Relaxed structures: Ge2Si

Films of Ge2Si with (100) faces were cut to different thicknesses. Hydrogen caps every broken bond. Indices refer to the conventional cell of the ordered crystal (I-4m2). On the cubic axes of the simpler crystal in which Si and Ge aren't told apart, (100) is of the type {110}. The in-plane lattice was held at the bulk's, and all atoms relaxed.

Ge2Si (I-4m2), relaxed in PBE (GPAW):
{"group": "I-4m2", "cell": {"a": 4.005, "c": 16.961}, "sites": [["Ge", "2b", 0, 0, 0.5], ["Ge", "2d", 0, 0.5, 0.75], ["Ge", "4e", 0, 0, 0.164], ["Si", "4f", 0, 0.5, 0.0822]]}

The (100) surface of Ge2Si (I-4m2), 4.0 Å film, hydrogen-capped, relaxed in PBE (GPAW):
24
Lattice="4.0052 0 0 0 16.9607 0 0 0 17.5676" pbc="T T F"
H 2.003 4.785 6.536
H 2.003 10.414 6.514
H 0 13.595 6.516
H 0 2.241 6.617
H 0 7.922 6.571
H 2.003 16.077 6.568
Ge 2.003 0.019 7.847
Si 0 1.37 7.844
Ge 2.003 5.704 7.804
Si 0 7.052 7.8
Ge 2.003 11.297 7.807
Ge 0 12.706 7.804
Ge 0 8.5 9.721
Si 2.003 9.85 9.723
Ge 0 2.817 9.761
Ge 2.003 4.225 9.764
Ge 0 14.185 9.764
Si 2.003 15.533 9.768
H 0 7.596 10.999
H 2.003 10.721 10.951
H 0 13.265 11.031
H 2.003 16.402 10.996
H 0 1.933 11.054
H 2.003 5.115 11.051

The (100) surface of Ge2Si (I-4m2), 6.0 Å film, hydrogen-capped, relaxed in PBE (GPAW):
30
Lattice="4.0052 0 0 0 16.9607 0 0 0 19.5705" pbc="T T F"
H 2.003 4.809 6.516
H 0 13.56 6.509
H 0 2.254 6.602
H 0 7.956 6.604
H 2.003 10.38 6.551
H 2.003 16.078 6.557
Ge 2.003 0.026 7.835
Si 0 1.383 7.831
Ge 2.003 5.711 7.798
Si 0 7.065 7.818
Ge 2.003 11.276 7.837
Ge 0 12.693 7.815
Ge 0 2.797 9.785
Ge 2.003 4.245 9.785
Ge 0 8.469 9.785
Si 2.003 9.854 9.785
Ge 0 14.181 9.785
Si 2.003 15.561 9.785
Ge 2.003 0.026 11.736
Si 0 1.383 11.739
Ge 2.003 11.276 11.733
Ge 2.003 5.711 11.773
Si 0 7.065 11.752
Ge 0 12.693 11.756
H 0 2.254 12.968
H 0 7.956 12.967
H 2.003 10.38 13.019
H 2.003 16.078 13.013
H 2.003 4.809 13.054
H 0 13.56 13.062

The (100) surface of Ge2Si (I-4m2), 8.0 Å film, hydrogen-capped, relaxed in PBE (GPAW):
36
Lattice="4.0052 0 0 0 16.9607 0 0 0 21.5735" pbc="T T F"
H 2.003 4.825 6.514
H 0 13.545 6.489
H 0 2.262 6.61
H 0 7.965 6.619
H 2.003 10.359 6.56
H 2.003 16.081 6.556
Ge 2.003 0.029 7.834
Si 0 1.384 7.835
Ge 2.003 5.718 7.803
Si 0 7.072 7.833
Ge 2.003 11.269 7.838
Ge 0 12.684 7.8
Ge 0 2.792 9.798
Ge 2.003 4.245 9.79
Ge 0 8.474 9.807
Si 2.003 9.866 9.803
Ge 0 14.175 9.771
Si 2.003 15.559 9.782
Si 0 1.386 11.77
Ge 2.003 5.694 11.803
Si 0 7.078 11.791
Ge 2.003 11.272 11.776
Ge 0 12.726 11.783
Ge 2.003 16.955 11.767
Ge 0 2.788 13.736
Ge 0 8.51 13.74
Si 2.003 9.865 13.739
Si 2.003 15.552 13.74
Ge 2.003 4.203 13.774
Ge 0 14.199 13.77
H 0 1.879 15.013
H 0 7.601 15.018
H 2.003 10.743 14.963
H 2.003 16.445 14.954
H 2.003 5.064 15.084
H 0 13.306 15.06
